Crystal record: KCo4In2 (I4/mcm)

The starting structure is that of RbKAu8In4 (I422), with Au replaced by Co, and Rb replaced by K.

Method
VASP relaxed the atoms and the lattice in PBE, with PBE PAW potentials (K_sv, Co, In_d), a 520 eV cutoff, Gaussian smearing of 0.1 eV and 5×5×5 k-points along the computed cell's own vectors. The spins are collinear and spin–orbit coupling is left out, so no moment has an orbital part. An atom's moment is the part within a sphere round it, so the atoms' moments needn't add up to the cell's. In a test, such moments on V to Ni lay typically 0.2 to 0.4 μB from measured ordered moments. In a test, a search of spin orders like the one below ended with antiparallel spins for three in four known antiferromagnets, and with parallel ones for seven in eight ferromagnets.

Computing times, on virtual CPUs of a shared Intel Xeon server
Method | k-points | Work | Runs | Total CPU time
PBE (VASP) | 5×5×5 | 1 cell of 14 atoms, relaxed | 6 | 4.7 h
A total includes any relaxation, mostly from another method's geometry, and further runs for band edges, spin states, other properties or references, whose cells and meshes can differ.

The PBE formation energy is against the pure elements, each relaxed by the same method, and has no fitted corrections. In a test on known compounds, such values lay typically 0.05 eV per atom from measured enthalpies, and over 0.18 in one case of ten.

Structure
The crystal is tetragonal (I4/mcm). Its 14-atom cell in JSON:
{"lattice_angstrom": [[-4.1895, 4.1895, 3.7569], [4.1895, -4.1895, 3.7569], [4.1895, 4.1895, -3.7569]], "species": ["K", "K", "Co", "Co", "Co", "Co", "Co", "Co", "Co", "Co", "In", "In", "In", "In"], "fractional": [[0.0, 0.0, 0.0], [0.5, 0.5, 0.0], [0.5108, 0.0108, 0.7158], [0.295, 0.795, 0.2842], [0.795, 0.5108, 0.5], [0.0108, 0.295, 0.5], [0.9892, 0.4892, 0.2842], [0.205, 0.705, 0.7158], [0.705, 0.9892, 0.5], [0.4892, 0.205, 0.5], [0.9341, 0.4341, 0.8681], [0.5659, 0.0659, 0.1319], [0.0659, 0.9341, 0.5], [0.4341, 0.5659, 0.5]]}

Spin moments in μB, in the same order of atoms:
PBE: −0.01 −0.01 1.40 1.40 1.40 1.40 1.40 1.40 1.40 1.40 −0.08 −0.08 −0.08 −0.08

Results
Property | Method and value
Net spin moment of the 14-atom cell | PBE gives 10.39 μB
Formation energy | PBE gives 0.215 eV/atom
Volume | PBE gives 18.84 Å³ per atom

In PBE the state given has parallel spins, and no gap or one of under 0.1 eV. Its spins started with sizes of 2.5 μB on Co. The crystal was first relaxed from a start with parallel spins, and two other patterns of signs were then tried at that geometry. The first state is the one given. The nearest other had antiparallel spins that cancel, and lay 13 meV per atom of Co above it. An order that wasn't tried may lie lower. The relaxation kept the symmetry of the atoms and their starting spins. Any distortions of under 0.02 Å were then averaged out. The crystal started in the space group I422 and ended in I4/mcm.

As the formation energy is positive, the crystal is unstable against its elements in this method.